Relaxed structures: UIrSi

One point defect at a time was put into UIrSi: U interstitial; He interstitial. The perfect cell has 24 atoms. In each cell the atoms and the lattice relaxed.

UIrSi (Pnma), spin-polarized, relaxed in PBEsol:
{"group": "Pnma", "cell": {"a": 6.606, "b": 4.226, "c": 7.446}, "sites": [["Ir", "4c", 0.2169, 0.25, 0.5865], ["Si", "4c", 0.1837, 0.75, 0.4149], ["U", "4c", 0.008, 0.75, 0.7984]]}

A neutral He interstitial in UIrSi (Pnma), 24-atom cell, spin-polarized, relaxed in PBEsol:
25
Lattice="-6.7859 4.211 -0.0133 6.7859 4.211 0.0133 -0.0148 -4.211 -7.3956" pbc="T T T"
Si 2.11 1.029 -6.72
Ir 4.849 1.033 -6.711
Si -4.676 1.077 -6.734
Ir -1.937 1.072 -6.724
U 0.066 -1.053 -5.85
U 0.015 3.158 -5.896
U -3.315 3.158 -5.2
U 3.41 3.158 -5.238
Ir -5.321 1.018 -4.313
Si -1.306 1.036 -4.279
Ir 1.464 1.088 -4.3
Si 5.48 1.069 -4.266
Si -5.434 3.158 -3.054
Si 0.966 3.158 -3.068
He 3.241 3.158 -3.07
Ir -1.534 3.158 -3.021
Ir 5.679 3.158 -2.993
U 3.307 1 -2.134
U -3.479 1.105 -2.147
U -0.042 1.041 -1.419
U -0.042 5.275 -1.419
Si 4.649 3.158 -0.658
Ir -4.829 3.158 -0.583
Si -2.098 3.158 -0.589
Ir 1.877 3.158 -0.644
